Mg3ZrPt4 (Im-3m)

Mg3ZrPt4 was modelled from Mg3ZrIr4 (Im-3m) by replacing Ir by Pt.

How was it computed?
Structure relaxed by r2SCAN in our DFT code. Relaxed separately: PBEsol (our DFT code) and the machine-learned potential PET-OMat-S.

Computing times, on virtual CPUs of a shared Intel Xeon server
Method | k-points | One run
r2SCAN (our DFT code) | 9×9×9 | 69 s on 1 CPU
r2SCAN (GPAW) | 9×9×9 | not given
PBEsol (our DFT code) | 9×9×9 | 43 s on 1 CPU
MS-PBEl (VASP) | 9×9×9 | not given
HISS+SOC (our DFT code) | 7×7×7 | 4.4 min on 16 CPUs
HSE06 (our DFT code) | 7×7×7 | 61 s on 8 CPUs
PET-OMat-S | n/a | under 1 s on 1 CPU
One run is the wall time to compute the 8-atom cell from scratch, at fixed geometry with those k-points, plus any analysis of its bands, orbitals and charges, which differs between methods.

A machine-learned potential finds that this structure, once disturbed, distorts and gains at least 16 meV per atom. The density of states is a broadened average over interpolated bands, and can be 20% or more from the value at the Fermi level itself.

Where are the atoms?
The crystal is cubic (Im-3m). Its primitive cell in JSON:
{"lattice_angstrom": [[-3.207, 3.207, 3.207], [3.207, -3.207, 3.207], [3.207, 3.207, -3.207]], "species": ["Mg", "Mg", "Mg", "Zr", "Pt", "Pt", "Pt", "Pt"], "fractional": [[0.0, 0.5, 0.5], [0.5, 0.0, 0.5], [0.5, 0.5, 0.0], [0.0, 0.0, 0.0], [0.5, 0.5, 0.5], [0.5, 0.0, 0.0], [0.0, 0.0, 0.5], [0.0, 0.5, 0.0]]}

What does the calculation predict?
Method | Formation energy (eV/atom) | Volume per atom (Å³) | Density of states at E_F (states/eV per atom) | Highest phonon at Γ (cm⁻¹)
r2SCAN | −0.913 | 16.49 | 0.52 | n/a
PBEsol | −0.825 | 16.27 | 0.55 | 298
PET-OMat-S | −0.854 | 16.88 | n/a | 282

It has no band gap in r2SCAN. It has none in HISS+SOC or HSE06 either.

What is known of its stability?
At 0 K, PBEsol finds almost no stiffness against one strain.